Nd2Fe12P7 (P-6)

The starting structure is Materials Project mp-510028.

Method
VASP relaxed the atoms and the lattice in PBE, with PBE PAW potentials (P, Fe_pv, Nd_3), a 520 eV cutoff, Gaussian smearing of 0.1 eV and 4×4×7 k-points along the computed cell's own vectors. The spins are collinear and spin–orbit coupling is left out, so no moment has an orbital part. An atom's moment is the part within a sphere round it, so the atoms' moments needn't add up to the cell's. In a test, such moments on V to Ni lay typically 0.2 to 0.4 μB from measured ordered moments. In a test, a search of spin orders like the one below ended with antiparallel spins for three in four known antiferromagnets, and with parallel ones for seven in eight ferromagnets.

Computing times, on virtual CPUs of a shared Intel Xeon server
Method | k-points | Work | Runs | Total CPU time
PBE (VASP) | 4×4×7 | 1 cell of 21 atoms, relaxed | 4 | 14 h
A total includes any relaxation, mostly from another method's geometry, and further runs for band edges, spin states, other properties or references, whose cells and meshes can differ.

The 4f electrons of Nd are frozen in the core, as in Nd³⁺, so no computed moment includes theirs. By Hund's rules the free ion has 3.27 μB, from spin and orbit together, and a crystal's field can lower that. The PBE formation energy is against the pure elements, each relaxed by the same method, and has no fitted corrections. In a test on known compounds, such values lay typically 0.05 eV per atom from measured enthalpies, and over 0.18 in one case of ten. It doesn't show whether the crystal is stable against other compounds.

Results
Property | Method and value
Net spin moment of the 21-atom cell, without the 4f electrons of Nd | PBE gives 0.97 μB
Formation energy | PBE gives −0.673 eV/atom
Volume | PBE gives 12.39 Å³ per atom

In PBE the state given has antiparallel spins that don't cancel, and no gap or one of under 0.1 eV. Its spins started with sizes of 3 μB on Fe. The crystal was first relaxed from a start with parallel spins, and two other patterns of signs were then tried at that geometry. The first state is the one given. The nearest other had antiparallel spins that don't cancel, with a net moment of 0.51 μB for this cell, and lay 8 meV per atom of Fe above it. So small a difference leaves the true order open. The relaxation kept the symmetry of the atoms and their starting spins. Any distortions of under 0.02 Å were then averaged out.

Structure
The crystal is hexagonal (P-6). Its 21-atom cell in JSON:
{"lattice_angstrom": [[9.0294, 0.0, 0.0], [-4.5147, 7.8197, 0.0], [0.0, 0.0, 3.6856]], "species": ["P", "P", "P", "P", "P", "P", "P", "Fe", "Fe", "Fe", "Fe", "Fe", "Fe", "Fe", "Fe", "Fe", "Fe", "Fe", "Fe", "Nd", "Nd"], "fractional": [[0.6329, 0.5592, 0.0], [0.9263, 0.3671, 0.0], [0.4408, 0.0737, 0.0], [0.7294, 0.9558, 0.5], [0.2264, 0.2706, 0.5], [0.0442, 0.7736, 0.5], [0.3333, 0.6667, 0.0], [0.3882, 0.2975, 0.0], [0.9093, 0.6118, 0.0], [0.7025, 0.0907, 0.0], [0.6055, 0.7865, 0.0], [0.181, 0.3945, 0.0], [0.2135, 0.819, 0.0], [0.7639, 0.7146, 0.5], [0.9507, 0.2361, 0.5], [0.2854, 0.0493, 0.5], [0.4298, 0.55, 0.5], [0.1202, 0.5702, 0.5], [0.45, 0.8798, 0.5], [0.0, 0.0, 0.0], [0.6667, 0.3333, 0.5]]}

Spin moments in μB, without the 4f electrons of Nd, in the same order of atoms:
PBE: −0.02 −0.02 −0.02 −0.01 −0.01 −0.01 0.00 0.67 0.67 0.67 0.52 0.52 0.52 0.62 0.62 0.62 −1.51 −1.51 −1.51 0.00 −0.02

Experiment
The measured lattice constant a is 9.28 Å (Crystallography Open Database entry 1531293, 2002), while PBE gives 9.029 Å. The measured lattice constant c is 3.705 Å (Crystallography Open Database entry 1531293, 2002), while PBE gives 3.686 Å.